Relaxed structures: WCo3

In WCo3, the spins of the Co atoms were started parallel, alternating in sign from one plane of Co to the next, or absent. Indices refer to the conventional cell of the ordered crystal (Pmmm). On the cubic axes of the simpler crystal in which Co and W aren't told apart, (110) is of the type {111}. The atoms, the lattice and the sizes of the moments relaxed in each state.

WCo3 (Pmmm), spins ferromagnetic, relaxed in PBEsol (VASP):
{"group": "Pmmm", "cell": {"a": 2.594, "b": 3.471, "c": 5.087}, "sites": [["Co", "1c", 0, 0, 0.5], ["Co", "2t", 0.5, 0.5, 0.2663], ["W", "1a", 0, 0, 0]]}

WCo3 (Pmmm), spins alternating (110) planes, relaxed in PBEsol (VASP):
{"group": "Pmmm", "cell": {"a": 2.566, "b": 3.504, "c": 5.065}, "sites": [["Co", "1c", 0, 0, 0.5], ["Co", "2t", 0.5, 0.5, 0.2678], ["W", "1a", 0, 0, 0]]}

WCo3 (Pmmm), no spin, relaxed in PBEsol (VASP):
{"group": "Pmmm", "cell": {"a": 2.556, "b": 3.512, "c": 5.05}, "sites": [["Co", "1c", 0, 0, 0.5], ["Co", "2t", 0.5, 0.5, 0.2694], ["W", "1a", 0, 0, 0]]}
